Crystal record: V2Fe3B2 (Cmmm)

The starting structure is a calculated one from the Alexandria database (agm003307057).

Method
PBEsol: plane-wave DFT (GPAW), gave the structure
PET-OMat-S: machine-learned potential, relaxed for itself
r2SCAN: meta-GGA DFT (VASP), at the PBEsol geometry

Computing times, on virtual CPUs of a shared AMD EPYC server
Method | k-points | One run
PBEsol (GPAW) | 12×12×12 | 14 min on 8 CPUs
r2SCAN (VASP) | 12×12×12 | not given
OFR2 (VASP) | 12×12×12 | not given
PET-OMat-S | n/a | under 1 s on 1 CPU
PBEsol+DMFT (w2dynamics) | 12×12×12 | not given
One run is the wall time to compute the 7-atom cell from scratch, at fixed geometry with those k-points, plus any analysis of its bands, orbitals and charges, which differs between methods. DMFT's k-points and times are for primitive cells, which can have fewer atoms, and one run covers its bands and all the iterations of its loop.

The density of states is a broadened average over interpolated bands, and can be 20% or more from the value at the Fermi level itself. The spins were started parallel, and another order may lie lower.

Structure
data_V2Fe3B2
_symmetry_space_group_name_H-M 'Cmmm'
_symmetry_Int_Tables_number 65
_cell_length_a 2.917
_cell_length_b 15.964
_cell_length_c 2.954
_cell_angle_alpha 90
_cell_angle_beta 90
_cell_angle_gamma 90
loop_
_atom_site_label
_atom_site_fract_x
_atom_site_fract_y
_atom_site_fract_z
B1 0 0.2797 0.5
V1 0 0.174 0
Fe1 0 0 0
Fe2 0 0.4168 0.5

Properties
Property | Method and value
Formation energy (eV/atom) | PBEsol gives −0.481, PET-OMat-S gives −0.439
Spin moment per atom (μB) | PBEsol gives 0.80, r2SCAN gives 0.88
Volume per atom (Å³) | PBEsol gives 9.82, PET-OMat-S gives 10.08
Bulk modulus (GPa) | PET-OMat-S gives 194
Density of states at E_F (states/eV per atom) | PBEsol gives 0.52, r2SCAN gives 0.43

It has no band gap in PBEsol, and the states at the Fermi level are mainly Fe d and V d. Dynamical mean-field theory (PBEsol+DMFT in w2dynamics; U = 6.6 eV and J = 0.82 eV on Fe d; U = 4.9 eV and J = 0.64 eV on V d) describes the paramagnet at 600 K. Such results depend on U and J. The paramagnet is a bad metal, in which d electrons of Fe scatter too strongly to form quasiparticles, so it has no mass enhancement. It has unscreened d moments of up to 2.2 μB.

Stability
At 0 K, PET-OMat-S finds no imaginary vibration in a supercell of 28 atoms.